Relaxed structures from a DFT study of B on O's site in HfZrO4 (Cmmm)

They can include metastable forms and reference structures, such as a clean host or a free molecule. Learned potentials proposed many of the starting structures, and made any amorphous part.

A periodic cell (BHf12O47Zr12, charge -3), relaxed in r2SCAN:
72
Lattice="6.855 -6.8707 0 -6.855 -6.8707 0 0 0 -9.7154" pbc="T T T"
O 1.281 -10.274 -9.714
B -4.733 -6.179 -9.714
Hf -3.563 -3.867 -9.714
Zr -3.455 -6.842 -8.157
Zr -0.068 -10.312 -8.091
O -3.44 -9.009 -8.088
O 3.372 -9.04 -8.138
O 0.03 -8.186 -8.074
Zr 3.455 -6.952 -8.113
O 0.01 -5.535 -8.091
O 3.426 -4.772 -8.092
Zr -0.093 -3.424 -8.103
O -0.006 -1.317 -8.102
O -0.239 -12.365 -8.025
O -3.117 -4.753 -7.904
Hf -3.443 -10.289 -6.493
O 1.345 -10.346 -6.507
Hf 3.444 -10.243 -6.477
Hf -6.823 -6.853 -6.488
Hf 0.004 -6.855 -6.474
O 2.101 -6.865 -6.486
O 4.771 -6.931 -6.461
O 1.341 -3.434 -6.517
O -1.357 -10.236 -6.43
O -2.005 -6.9 -6.379
O -4.791 -6.837 -6.43
O -1.319 -3.328 -6.417
O -0.041 -12.395 -4.857
Zr 0.037 -10.29 -4.858
O -3.501 -8.989 -4.858
O 3.397 -8.942 -4.858
O 0.111 -8.194 -4.857
Zr -3.388 -6.829 -4.858
Zr 3.428 -6.837 -4.857
O 0.063 -5.512 -4.856
O -3.427 -4.718 -4.856
O 3.424 -4.749 -4.857
Zr 0.069 -3.397 -4.856
O 0.031 -1.3 -4.859
O -1.356 -10.236 -3.283
O -2.005 -6.903 -3.334
O 4.771 -6.932 -3.254
O -4.792 -6.839 -3.282
O -1.318 -3.327 -3.297
Hf -3.442 -10.287 -3.222
O 1.345 -10.345 -3.206
Hf 3.445 -10.24 -3.238
Hf -6.823 -6.856 -3.228
Hf 0.004 -6.857 -3.24
O 2.102 -6.865 -3.228
O 1.341 -3.434 -3.197
O -3.116 -4.752 -1.811
O -0.239 -12.367 -1.692
Zr -0.066 -10.314 -1.623
O -3.44 -9.008 -1.626
O 3.372 -9.04 -1.575
O 0.032 -8.187 -1.639
Zr 3.455 -6.952 -1.602
Zr -3.455 -6.84 -1.558
O 0.009 -5.535 -1.623
O 3.426 -4.771 -1.622
Zr -0.092 -3.425 -1.61
O -0.007 -1.318 -1.612
O -1.388 -10.247 0
O -1.985 -6.968 0.001
Hf 0.011 -6.89 0.001
O 2.094 -6.861 0.001
O 4.752 -6.872 0.001
Hf -6.784 -6.835 0
O -1.397 -3.491 0.001
O 1.295 -3.416 0.001
Hf 3.367 -3.441 0

A periodic cell (BHf12O47Zr12, charge -1), relaxed in r2SCAN:
72
Lattice="6.855 -6.8707 0 -6.855 -6.8707 0 0 0 -9.7154" pbc="T T T"
O -1.415 -10.193 -9.713
O 2.132 -6.829 -9.701
O -1.933 -6.635 -9.701
Hf 0.022 -0.1 -9.701
B -4.405 -7.934 -9.302
O 3.449 -4.644 -8.159
O 0.035 -12.439 -8.14
Zr -0.047 -10.316 -8.121
O 3.417 -8.902 -8.086
O -3.879 -8.794 -8.117
O 0.028 -8.198 -8.106
Zr 3.508 -6.739 -8.1
O -3.475 -4.633 -8.102
Zr -0.046 -3.473 -8.098
Zr -3.169 -6.603 -8.002
O -0.019 -5.569 -8.036
O -0.03 -1.36 -8.048
Hf -3.499 -10.228 -6.552
O 1.312 -10.29 -6.5
O -1.394 -10.223 -6.517
Hf 3.385 -10.191 -6.453
Hf -6.738 -6.866 -6.474
O 2.136 -6.87 -6.493
O 4.83 -6.838 -6.481
O 1.289 -3.465 -6.476
O -1.393 -3.442 -6.474
Hf 0.073 -6.922 -6.447
O -4.709 -6.761 -6.423
O -1.986 -7.008 -6.348
O 3.404 -4.746 -5.014
O 0.023 -12.417 -4.871
Zr -0.024 -10.316 -4.877
O -3.476 -8.985 -4.88
Zr 3.477 -6.865 -4.87
O 0.021 -5.556 -4.867
O -3.448 -4.738 -4.878
Zr -0.037 -3.445 -4.86
O 3.413 -8.961 -4.815
O 0.069 -8.22 -4.815
O 0.011 -1.321 -4.849
Zr -3.416 -6.886 -4.745
O -1.348 -10.443 -3.284
O 2.112 -6.815 -3.263
O -1.39 -3.492 -3.25
Hf 3.399 -3.529 -3.336
O 1.305 -10.322 -3.236
Hf -6.822 -6.856 -3.23
O -4.785 -6.881 -3.193
Hf -0.023 -6.859 -3.23
O -2.052 -6.827 -3.196
O 4.793 -6.771 -3.238
Hf -3.475 -3.529 -3.205
O 1.317 -3.443 -3.248
O -3.194 -9.011 -1.915
O 3.409 -8.954 -1.665
O -0.081 -1.352 -1.668
Zr -0.063 -10.311 -1.628
O 0.025 -8.202 -1.617
Zr 3.416 -6.817 -1.638
O 0.069 -5.553 -1.636
O 3.375 -4.724 -1.633
Zr -0.058 -3.464 -1.631
O 0.099 -12.449 -1.533
O -3.516 -4.747 -1.548
Zr -3.489 -7.024 -1.398
Hf -3.536 -10.063 -0.15
O 1.298 -10.261 -0.013
Hf 3.376 -10.198 -0.023
Hf 0.064 -6.861 -0.001
O 4.805 -6.899 -0.019
O 1.267 -3.549 -0.025
O -1.39 -3.418 -0.002

A periodic cell (BHf12O47Zr12, charge -1, atomic moments summing to 1.3 μB), relaxed in r2SCAN:
72
Lattice="6.855 -6.8707 0 -6.855 -6.8707 0 0 0 -9.7154" pbc="T T T"
O 3.385 -9.031 -8.161
O -0.137 -12.419 -8.067
Zr -0.037 -10.332 -8.093
O -3.441 -8.991 -8.111
O 0.026 -8.212 -8.085
Zr -3.382 -6.857 -8.106
Zr 3.391 -6.94 -8.096
O -0.011 -5.566 -8.094
O 3.422 -4.774 -8.085
Zr -0.041 -3.466 -8.101
O 0.008 -1.334 -8.12
O -3.166 -4.758 -7.918
Hf -3.434 -10.283 -6.489
O -1.347 -10.281 -6.457
O 1.349 -10.338 -6.498
Hf 3.445 -10.231 -6.477
Hf -6.839 -6.88 -6.485
Hf 0.001 -6.883 -6.472
O 2.084 -6.878 -6.466
O 4.771 -6.919 -6.49
O -4.778 -6.847 -6.482
O 1.349 -3.448 -6.506
O -2.052 -6.894 -6.427
O -1.316 -3.347 -6.443
O -0.028 -12.428 -4.86
Zr 0.03 -10.316 -4.86
O -3.476 -8.973 -4.859
O 3.429 -8.933 -4.86
O 0.045 -8.209 -4.86
Zr -3.441 -6.824 -4.86
Zr 3.455 -6.829 -4.86
O 0.021 -5.546 -4.86
O -3.427 -4.72 -4.859
O 3.436 -4.743 -4.86
Zr 0.045 -3.426 -4.86
O 0.039 -1.317 -4.86
O -1.347 -10.281 -3.262
O -2.051 -6.896 -3.293
O 2.084 -6.877 -3.253
O -1.316 -3.347 -3.277
Hf -3.434 -10.284 -3.23
O 1.348 -10.337 -3.221
Hf 3.444 -10.23 -3.243
Hf -6.839 -6.881 -3.234
Hf 0.001 -6.883 -3.248
O 4.771 -6.918 -3.23
O -4.778 -6.847 -3.236
O 1.348 -3.448 -3.213
O -3.165 -4.758 -1.802
O -0.136 -12.419 -1.653
Zr -0.037 -10.333 -1.627
O -3.44 -8.991 -1.608
O 3.384 -9.031 -1.558
O 0.027 -8.212 -1.634
Zr -3.379 -6.856 -1.617
Zr 3.392 -6.941 -1.625
O -0.013 -5.567 -1.625
O 3.422 -4.774 -1.635
Zr -0.043 -3.467 -1.62
O 0.005 -1.335 -1.6
O 1.327 -10.381 -0.002
O -1.363 -10.288 -0.002
O -2.027 -6.991 -0.001
Hf 0.006 -6.914 -0.002
O 2.065 -6.861 -0.002
Hf 6.739 -6.921 -0.002
O 4.706 -6.845 -0.002
B -4.788 -6.091 -0.003
Hf -3.476 -3.766 -0.002
O -1.366 -3.491 -0.002
Hf 3.397 -3.477 -0.003
O 1.321 -3.448 -0.003

A periodic cell (BHf12O47Zr12, charge +1), relaxed in r2SCAN:
72
Lattice="6.855 -6.8707 0 -6.855 -6.8707 0 0 0 -9.7154" pbc="T T T"
O -2.108 -6.884 -9.701
O 2.072 -6.84 -9.703
O -1.374 -3.337 -9.694
B -4.778 -8.056 -8.946
O 0.665 -1.354 -8.363
O 3.44 -4.668 -8.153
O -0.031 -12.453 -8.128
Zr -0.049 -10.303 -8.126
O 3.374 -8.899 -8.104
O -3.741 -8.783 -8.116
O -0.007 -8.191 -8.092
Zr 3.454 -6.763 -8.094
O -0.114 -5.585 -8.07
O -3.406 -4.639 -8.093
Zr -0.017 -3.542 -8.119
Zr -3.139 -6.599 -7.925
Hf -3.459 -10.271 -6.506
O 1.325 -10.29 -6.502
O -1.381 -10.229 -6.505
Hf 3.398 -10.174 -6.455
O 4.861 -6.923 -6.534
Hf -6.708 -6.805 -6.457
O 2.132 -6.843 -6.479
O 1.318 -3.471 -6.501
O -1.35 -3.311 -6.525
Hf 0.082 -6.926 -6.435
O -4.683 -6.735 -6.426
O -1.991 -6.964 -6.293
O 3.443 -4.758 -4.978
O 0.029 -12.421 -4.909
Zr -0.004 -10.279 -4.87
O -3.481 -8.987 -4.856
Zr 3.514 -6.875 -4.874
O -0.011 -5.538 -4.877
O -3.408 -4.73 -4.894
Zr -0.018 -3.43 -4.873
O 0.05 -1.3 -4.879
O 3.409 -8.955 -4.81
O 0.041 -8.194 -4.81
Zr -3.41 -6.888 -4.744
O -1.345 -10.414 -3.281
Hf -6.849 -6.875 -3.258
O 2.088 -6.799 -3.29
O -1.374 -3.451 -3.266
Hf 3.405 -3.52 -3.296
O 1.318 -10.32 -3.247
O -4.791 -6.853 -3.18
Hf -0.042 -6.815 -3.23
O 4.787 -6.8 -3.224
Hf -3.466 -3.522 -3.216
O 1.315 -3.451 -3.244
O -2.103 -6.839 -3.133
O -3.256 -9.002 -1.83
O 3.404 -8.959 -1.664
Zr 3.338 -6.832 -1.658
O -0.02 -1.317 -1.656
O 0.113 -12.421 -1.593
Zr -0.062 -10.273 -1.634
O 0.03 -8.184 -1.638
O -0.04 -5.553 -1.598
O -3.484 -4.769 -1.553
O 3.398 -4.749 -1.614
Zr -0.067 -3.438 -1.638
Zr -3.544 -6.981 -1.488
Hf -3.547 -10.133 -0.107
Hf 6.752 -6.832 -0.068
O 1.286 -3.606 -0.051
O 1.302 -10.279 -0.01
O -1.397 -10.222 -0.007
Hf 3.375 -10.2 -0.025
Hf 0.008 -6.901 -0.014
O 4.788 -6.906 -0.018

A periodic cell (BHf12O47Zr12, charge +3), relaxed in r2SCAN:
72
Lattice="6.855 -6.8707 0 -6.855 -6.8707 0 0 0 -9.7154" pbc="T T T"
O -1.343 -10.336 -9.71
O 1.397 -10.772 -9.648
B -5.165 -5.204 -8.916
O 0.416 -12.363 -8.15
O -3.883 -4.89 -8.192
O -3.457 -9.023 -8.117
O 3.424 -9.035 -8.139
O 0.006 -8.182 -8.115
Zr 3.419 -6.878 -8.104
O 0.017 -5.56 -8.102
O 3.418 -4.783 -8.099
Zr 0.016 -3.459 -8.101
O 0.052 -1.314 -8.142
Zr -0.144 -10.188 -8.031
Zr -3.299 -7.012 -8.042
O -1.385 -10.365 -6.476
O 1.294 -10.256 -6.485
Hf 3.358 -10.263 -6.456
O -4.724 -6.96 -6.476
O 2.124 -6.883 -6.469
O -2.046 -6.821 -6.488
Hf 0.07 -6.84 -6.454
O 4.836 -6.846 -6.542
O -1.405 -3.502 -6.54
O 1.309 -3.462 -6.466
Hf 3.358 -3.496 -6.457
Hf 0.066 -0.067 -6.462
O 0.032 -12.452 -4.878
O -3.4 -8.992 -4.885
O 3.422 -8.993 -4.9
O -0.013 -8.219 -4.887
Zr -3.427 -6.879 -4.872
Zr 3.523 -6.856 -4.873
O -3.451 -4.759 -4.883
Zr -0.085 -3.482 -4.872
O 0.011 -1.351 -4.897
Zr 0.001 -10.336 -4.843
O 0.01 -5.578 -4.831
O 3.431 -4.766 -4.837
Hf -6.818 -6.896 -3.265
O 2.122 -6.896 -3.279
Hf -3.445 -3.455 -3.267
O 1.328 -3.446 -3.287
Hf -3.456 -10.257 -3.249
O -1.355 -10.319 -3.217
O 1.33 -10.327 -3.236
Hf 0.066 -6.96 -3.247
O -4.739 -6.872 -3.248
O -2.05 -6.901 -3.238
O 4.806 -6.928 -3.23
O -1.363 -3.412 -3.226
O -0.027 -12.467 -1.654
Zr -0.047 -10.373 -1.65
Zr -3.333 -6.848 -1.704
Zr 3.414 -6.831 -1.656
O 0.008 -5.588 -1.657
O -3.39 -4.757 -1.651
O 3.421 -4.754 -1.654
Zr 0.049 -3.5 -1.661
O -3.477 -8.956 -1.583
O 3.361 -8.982 -1.623
O 0.051 -8.25 -1.574
O 0.116 -1.354 -1.61
Hf -3.328 -3.359 -0.092
Hf -0.063 -0.093 -0.075
O -2.117 -6.857 0
O 2.091 -6.874 -0.016
Hf 0.025 -6.846 -0.024
O 4.796 -6.839 -0.003
O -1.337 -3.48 -0.013
O 1.343 -3.492 -0.013
Hf 3.404 -3.482 -0.021

A periodic cell (BHf12O47Zr12, charge -2, atomic moments summing to 0.7 μB), relaxed in r2SCAN:
72
Lattice="6.855 -6.8707 0 -6.855 -6.8707 0 0 0 -9.7154" pbc="T T T"
O -1.376 -10.27 -9.714
O 1.299 -10.287 -9.71
O -1.995 -6.97 -9.71
O 2.084 -6.858 -9.709
B -4.745 -6.157 -9.684
O 1.307 -3.424 -9.712
O -0.13 -12.388 -8.067
Zr -0.05 -10.302 -8.091
O -3.416 -9.004 -8.089
O 3.387 -9.031 -8.142
O 0.016 -8.186 -8.069
Zr -3.352 -6.887 -8.111
Zr 3.443 -6.947 -8.103
O -0.003 -5.542 -8.091
O 3.424 -4.772 -8.089
Zr -0.074 -3.432 -8.105
O -0.024 -1.317 -8.119
O -3.178 -4.758 -7.919
O 1.345 -10.328 -6.5
Hf 3.441 -10.245 -6.481
Hf -6.813 -6.86 -6.501
O -4.766 -6.853 -6.468
O 2.097 -6.863 -6.48
O 4.78 -6.902 -6.475
Hf 0.015 -6.849 -6.463
O 1.344 -3.436 -6.515
Hf 3.416 -3.431 -6.482
O -1.352 -10.268 -6.444
O -2.014 -6.874 -6.371
O -1.321 -3.35 -6.431
O -0.033 -12.405 -4.869
Zr 0.031 -10.296 -4.856
O -3.488 -8.977 -4.861
O 3.413 -8.934 -4.866
O 0.077 -8.195 -4.857
Zr 3.436 -6.831 -4.858
O -3.43 -4.717 -4.853
Zr 0.058 -3.405 -4.859
O 0.033 -1.302 -4.875
Zr -3.416 -6.821 -4.832
O 0.044 -5.52 -4.843
O 3.427 -4.743 -4.847
Hf 0.007 -13.732 -3.251
O -1.352 -10.24 -3.272
O -2.047 -6.908 -3.281
O -4.803 -6.827 -3.257
O -1.313 -3.316 -3.287
Hf -3.437 -10.26 -3.219
O 1.35 -10.339 -3.212
Hf 3.448 -10.228 -3.247
Hf -0.02 -6.874 -3.237
O 2.084 -6.87 -3.242
O 4.76 -6.936 -3.245
O 1.344 -3.43 -3.206
O -3.117 -4.74 -1.813
O -0.228 -12.386 -1.699
Zr -0.049 -10.324 -1.624
O -3.452 -8.992 -1.607
O 3.373 -9.03 -1.57
O 0.032 -8.195 -1.631
Zr 3.409 -6.94 -1.618
O 0.008 -5.543 -1.622
O 3.42 -4.766 -1.629
Zr -0.066 -3.444 -1.615
O 0.019 -1.312 -1.608
Zr -3.479 -6.809 -1.544
Hf 0.018 -6.893 0
Hf 6.824 -6.864 -0.027
O 4.732 -6.849 -0.008
Hf -3.53 -3.814 -0.017
O -1.386 -3.487 -0.003
Hf 3.381 -3.458 -0.005

A periodic cell (BHf12O47Zr12, atomic moments summing to 0.6 μB), relaxed in r2SCAN:
72
Lattice="6.855 -6.8707 0 -6.855 -6.8707 0 0 0 -9.7154" pbc="T T T"
O 1.437 -11.084 -9.714
Hf -0.032 -6.918 -9.714
O 2.036 -6.809 -9.714
B -4.903 -5.614 -9.71
Hf -3.304 -3.683 -9.713
O 1.372 -3.475 -9.712
O 3.325 -9.013 -8.193
O -3.472 -8.934 -8.124
O 0.061 -8.251 -8.114
Zr 3.363 -6.886 -8.094
Zr -3.442 -6.755 -8.108
O -0.031 -5.575 -8.087
O 3.459 -4.732 -8.079
Zr 0.033 -3.473 -8.086
O 0.083 -1.329 -8.145
O -0.229 -12.44 -8.028
Zr -0.067 -10.384 -8.042
O -3.1 -4.707 -7.898
O 1.361 -10.36 -6.502
O -1.326 -10.271 -6.463
Hf -3.432 -10.233 -6.483
Hf 3.465 -10.191 -6.474
O 4.739 -6.961 -6.491
O -2.087 -6.879 -6.466
Hf -0.025 -6.904 -6.473
O -4.8 -6.794 -6.469
O 2.058 -6.847 -6.464
O 1.368 -3.458 -6.477
O -1.295 -3.288 -6.465
Hf -0.01 -0.038 -6.476
O -0.069 -12.437 -4.857
Zr 0.076 -10.341 -4.855
O -3.447 -8.933 -4.857
O 3.399 -8.906 -4.858
O 0.017 -8.228 -4.857
Zr -3.439 -6.778 -4.859
Zr 3.438 -6.794 -4.856
O -0.027 -5.564 -4.857
O -3.388 -4.678 -4.857
O 3.464 -4.705 -4.857
Zr 0.007 -3.444 -4.858
O 0.043 -1.333 -4.858
O 2.057 -6.847 -3.251
O 1.364 -10.357 -3.213
O -1.325 -10.273 -3.247
Hf -3.429 -10.234 -3.232
Hf 3.47 -10.187 -3.238
O 4.74 -6.959 -3.222
O -2.089 -6.879 -3.248
Hf -0.025 -6.905 -3.24
O -4.799 -6.795 -3.245
O 1.369 -3.457 -3.24
O -1.293 -3.293 -3.246
Hf -0.011 -0.04 -3.241
O -3.111 -4.709 -1.817
O -0.22 -12.441 -1.687
Zr -0.059 -10.383 -1.673
O -3.475 -8.935 -1.591
O 0.062 -8.249 -1.6
Zr 3.36 -6.887 -1.62
Zr -3.439 -6.758 -1.607
O -0.029 -5.575 -1.627
O 3.453 -4.732 -1.636
Zr 0.043 -3.472 -1.627
O 0.084 -1.329 -1.57
O 3.324 -9.013 -1.521
Hf -3.415 -10.296 0
O -1.298 -10.256 -0.002
O -2.092 -6.97 0
O 4.692 -6.853 -0.001
Hf 6.713 -6.905 -0.001
O -1.287 -3.454 -0.002

A periodic cell (BHf12O47Zr12, charge +2, atomic moments summing to 0.7 μB), relaxed in r2SCAN:
72
Lattice="6.855 -6.8707 0 -6.855 -6.8707 0 0 0 -9.7154" pbc="T T T"
O -1.369 -3.355 -9.698
B -4.97 -8.004 -8.702
O -3.865 -8.85 -8.209
O 0.54 -1.355 -8.206
O -0.015 -12.431 -8.131
Zr -0.026 -10.289 -8.112
O 3.375 -8.924 -8.101
O 0.015 -8.187 -8.105
Zr 3.443 -6.829 -8.095
O -0.062 -5.584 -8.091
O -3.437 -4.666 -8.11
O 3.46 -4.701 -8.118
Zr -0.031 -3.558 -8.109
Zr -3.206 -6.649 -8.019
O 1.312 -10.296 -6.482
O -1.401 -10.218 -6.518
Hf 3.386 -10.213 -6.459
O 4.847 -6.913 -6.528
O 2.132 -6.841 -6.473
O 1.309 -3.498 -6.484
Hf 3.367 -3.442 -6.465
O -1.366 -3.339 -6.527
Hf 0.086 -13.642 -6.436
O -2.013 -6.942 -6.386
Hf 0.072 -6.91 -6.449
O -4.727 -6.74 -6.419
O -0.006 -12.398 -4.87
Zr -0.047 -10.261 -4.866
O -3.476 -8.977 -4.873
Zr -3.433 -6.862 -4.856
Zr 3.519 -6.868 -4.871
O -0.007 -5.533 -4.88
O -3.399 -4.73 -4.887
O 3.438 -4.741 -4.914
Zr -0.042 -3.42 -4.871
O 0.045 -1.293 -4.881
O 3.413 -8.959 -4.828
O 0.045 -8.181 -4.829
O 1.317 -10.313 -3.26
Hf 0.052 -6.806 -3.251
O 2.121 -6.821 -3.272
O 1.314 -3.439 -3.254
Hf 3.391 -3.426 -3.275
O -1.373 -10.304 -3.245
Hf -6.811 -6.885 -3.248
O -4.746 -6.855 -3.215
O -2.059 -6.861 -3.211
O 4.811 -6.837 -3.232
Hf -3.462 -3.481 -3.243
O -1.376 -3.441 -3.246
O -3.44 -8.988 -1.659
O 3.402 -8.973 -1.659
Zr -3.334 -6.893 -1.665
Zr 3.418 -6.884 -1.656
O 0.095 -12.403 -1.608
Zr -0.018 -10.255 -1.642
O 0.036 -8.172 -1.646
O -0.027 -5.541 -1.611
O -3.476 -4.778 -1.565
O 3.431 -4.764 -1.647
Zr -0.036 -3.419 -1.628
O -0.001 -1.304 -1.636
Hf -0.054 -13.66 -0.078
Hf 3.388 -3.481 -0.089
O -1.387 -10.255 -0.008
O 1.316 -10.272 -0.01
Hf 3.391 -10.217 -0.017
O -2.086 -6.894 -0.017
Hf 0.039 -6.895 -0.025
O 4.807 -6.929 -0.002
O 2.101 -6.826 -0.011
O 1.316 -3.539 -0.034

A periodic cell (BHf12O47Zr12, charge +5), relaxed in r2SCAN:
72
Lattice="6.855 -6.8707 0 -6.855 -6.8707 0 0 0 -9.7154" pbc="T T T"
O 1.273 -10.202 -9.693
O -1.411 -3.501 -9.706
O 0.509 -12.406 -8.184
Zr -0.272 -10.094 -8.22
O -3.881 -4.984 -8.193
O 0.06 -1.305 -8.172
O -3.385 -9.022 -8.149
O 3.425 -9.044 -8.107
O -0.161 -8.127 -8.119
Zr 3.364 -6.89 -8.1
O 0.016 -5.557 -8.111
O 3.397 -4.794 -8.123
Zr 0.007 -3.464 -8.139
Zr -3.081 -7.059 -7.966
B 1.665 -11.798 -7.672
O 1.417 -10.727 -6.788
O -4.712 -6.875 -6.6
O 4.847 -6.884 -6.556
O -1.359 -10.383 -6.515
O 2.142 -6.9 -6.466
Hf 0.106 -6.83 -6.455
O -1.338 -3.475 -6.505
Hf 3.373 -3.503 -6.477
O 1.328 -3.441 -6.507
O -2.007 -6.846 -6.375
Hf -3.307 -3.314 -6.404
Hf 0.029 -0.187 -6.421
O 0.099 -8.288 -4.963
O 0.085 -12.501 -4.896
Zr -0.094 -10.391 -4.852
O -3.46 -8.983 -4.914
O 3.418 -8.975 -4.876
Zr -3.543 -6.866 -4.878
Zr 3.56 -6.829 -4.867
O -3.472 -4.753 -4.916
O 3.422 -4.76 -4.854
O 0.068 -5.59 -4.848
Zr 0.037 -3.517 -4.841
O 0.072 -1.365 -4.837
O -2.014 -6.902 -3.396
Hf -3.472 -10.255 -3.26
O -1.351 -10.348 -3.285
O 1.319 -10.331 -3.294
Hf 0.098 -6.993 -3.307
O 2.136 -6.923 -3.303
Hf -3.454 -3.49 -3.263
O -1.377 -3.455 -3.281
Hf -6.788 -6.882 -3.21
O -4.697 -6.888 -3.18
O 4.835 -6.875 -3.219
O 1.325 -3.43 -3.224
Zr -3.128 -6.884 -1.803
Zr 0.046 -10.329 -1.661
Zr 3.383 -6.859 -1.687
O -0.034 -5.591 -1.711
O 3.388 -4.769 -1.686
Zr -0.076 -3.484 -1.653
O 0.123 -12.458 -1.571
O 3.403 -9.007 -1.649
O -3.442 -8.942 -1.588
O -0.082 -8.206 -1.627
O -3.494 -4.801 -1.623
O 0.037 -1.329 -1.562
O -1.405 -10.431 -0.09
Hf 3.373 -10.249 -0.084
Hf 6.641 -6.929 -0.053
Hf 0.035 -6.796 -0.07
Hf 3.339 -3.525 -0.063
O 2.068 -6.908 -0.03
O -2.125 -6.783 -0.006
O 4.733 -6.842 -0.012
O 1.299 -3.492 -0.049

A periodic cell (BHf12O47Zr12, charge +4, atomic moments summing to 0.4 μB), relaxed in r2SCAN:
72
Lattice="6.855 -6.8707 0 -6.855 -6.8707 0 0 0 -9.7154" pbc="T T T"
O -2.097 -6.831 -9.713
O 1.388 -10.629 -9.554
B 1.641 -11.751 -8.735
O -3.89 -4.923 -8.257
O 0.478 -12.373 -8.245
O -3.367 -9.052 -8.106
O 3.439 -9.043 -8.134
O -0.067 -8.149 -8.109
Zr 3.412 -6.884 -8.102
O 0.033 -5.552 -8.102
O 3.416 -4.795 -8.103
Zr 0.01 -3.461 -8.099
O 0.039 -1.312 -8.14
Zr -0.285 -10.101 -8.016
Zr -3.235 -7.056 -8.026
O 1.273 -10.282 -6.564
O -4.707 -6.973 -6.522
O 2.136 -6.903 -6.473
O -2.034 -6.824 -6.464
O 4.855 -6.844 -6.549
O -1.416 -3.513 -6.538
O 1.298 -3.451 -6.472
O -1.409 -10.387 -6.42
Hf 3.361 -10.234 -6.436
Hf 0.089 -6.817 -6.438
Hf 3.336 -3.519 -6.443
Hf 0.083 -0.104 -6.443
O 0.075 -12.461 -4.892
Zr 0.044 -10.344 -4.859
O -3.423 -9 -4.887
O 3.417 -9.001 -4.886
O 0.014 -8.23 -4.901
Zr -3.457 -6.891 -4.871
Zr 3.549 -6.858 -4.873
O -3.49 -4.765 -4.899
Zr -0.087 -3.49 -4.867
O 0.015 -1.35 -4.884
O 0.024 -5.576 -4.826
O 3.411 -4.783 -4.836
Hf -3.458 -10.273 -3.26
Hf 0.069 -6.974 -3.261
Hf -6.805 -6.878 -3.255
O -2.049 -6.907 -3.265
O 2.123 -6.915 -3.292
Hf -3.449 -3.491 -3.262
O 1.329 -3.443 -3.29
O -1.344 -10.344 -3.234
O 1.326 -10.333 -3.221
O -4.727 -6.883 -3.228
O 4.819 -6.888 -3.225
O -1.372 -3.453 -3.23
Zr -0.075 -10.363 -1.665
O 3.387 -8.987 -1.651
Zr -3.293 -6.878 -1.696
Zr 3.389 -6.837 -1.674
O 0.013 -5.594 -1.669
O 3.407 -4.763 -1.655
Zr 0.058 -3.505 -1.675
O 0.055 -12.471 -1.601
O -3.445 -8.975 -1.594
O 0.034 -8.252 -1.572
O -3.439 -4.767 -1.615
O 0.059 -1.367 -1.639
Hf -3.287 -3.325 -0.11
Hf -0.119 -0.143 -0.094
O -1.36 -10.374 -0.013
O 2.089 -6.892 -0.014
O 4.78 -6.884 -0.02
Hf 0.037 -6.82 -0.034
O -1.323 -3.48 -0.021
O 1.339 -3.473 -0.011
Hf 3.383 -3.501 -0.03

A periodic cell (BHf12O47Zr12, charge -3), relaxed in r2SCAN:
72
Lattice="6.855 -6.8707 0 -6.855 -6.8707 0 0 0 -9.7154" pbc="T T T"
Hf -3.427 -10.213 -9.713
Hf -6.833 -6.853 -9.681
Hf -0.087 -6.899 -9.703
O -2.149 -6.815 -9.685
B 0.713 -12.431 -8.108
Zr 0.016 -10.415 -8.105
O -3.493 -8.932 -8.106
O 3.472 -8.93 -8.106
O 0.022 -8.163 -8.107
Zr 3.4 -6.81 -8.105
Zr -3.893 -6.703 -8.107
O -0.02 -5.548 -8.106
O -3.364 -4.678 -8.106
O 3.434 -4.707 -8.106
Zr -0.028 -3.439 -8.107
O -0.15 -1.404 -8.105
O -1.362 -10.296 -6.478
Hf -3.427 -10.214 -6.497
Hf 3.414 -10.238 -6.482
Hf -6.831 -6.852 -6.531
Hf -0.085 -6.899 -6.51
O 2.064 -6.86 -6.48
O -2.145 -6.817 -6.524
O 4.753 -6.842 -6.483
O -1.346 -3.452 -6.462
O 1.345 -3.432 -6.485
O 1.391 -10.064 -6.405
O -4.797 -7.198 -6.283
Zr 0.014 -10.339 -4.888
O -0.072 -8.189 -4.853
Zr -3.364 -6.881 -4.879
Zr 3.442 -6.846 -4.882
O 0.005 -5.561 -4.875
O -3.478 -4.747 -4.897
O 3.416 -4.75 -4.899
Zr 0.003 -3.435 -4.865
O 0.023 -12.417 -4.832
O -3.345 -9.003 -4.816
O 3.499 -8.964 -4.827
O -0.048 -1.388 -4.78
O -2.053 -6.838 -3.251
O -1.329 -10.345 -3.249
O 1.359 -10.264 -3.248
Hf -6.815 -6.905 -3.249
O -4.747 -6.869 -3.248
Hf 0.022 -6.872 -3.248
O 2.086 -6.873 -3.248
O 4.767 -6.795 -3.249
Hf -3.425 -3.456 -3.249
O -1.356 -3.54 -3.248
O 1.372 -3.479 -3.247
Hf 3.458 -3.478 -3.249
O 0.019 -12.416 -1.664
O -3.343 -9.004 -1.681
O 3.5 -8.964 -1.671
O -0.046 -1.386 -1.714
Zr 0.013 -10.342 -1.606
O -0.074 -8.187 -1.644
Zr -3.362 -6.881 -1.621
Zr 3.441 -6.846 -1.615
O 0.003 -5.562 -1.622
O -3.477 -4.747 -1.601
O 3.417 -4.749 -1.597
Zr 0.004 -3.435 -1.633
O -4.796 -7.197 -0.216
O 1.391 -10.064 -0.094
O -1.362 -10.292 -0.019
Hf 3.414 -10.238 -0.015
O 2.063 -6.858 -0.018
O 4.752 -6.844 -0.014
O -1.347 -3.449 -0.036
O 1.346 -3.43 -0.013
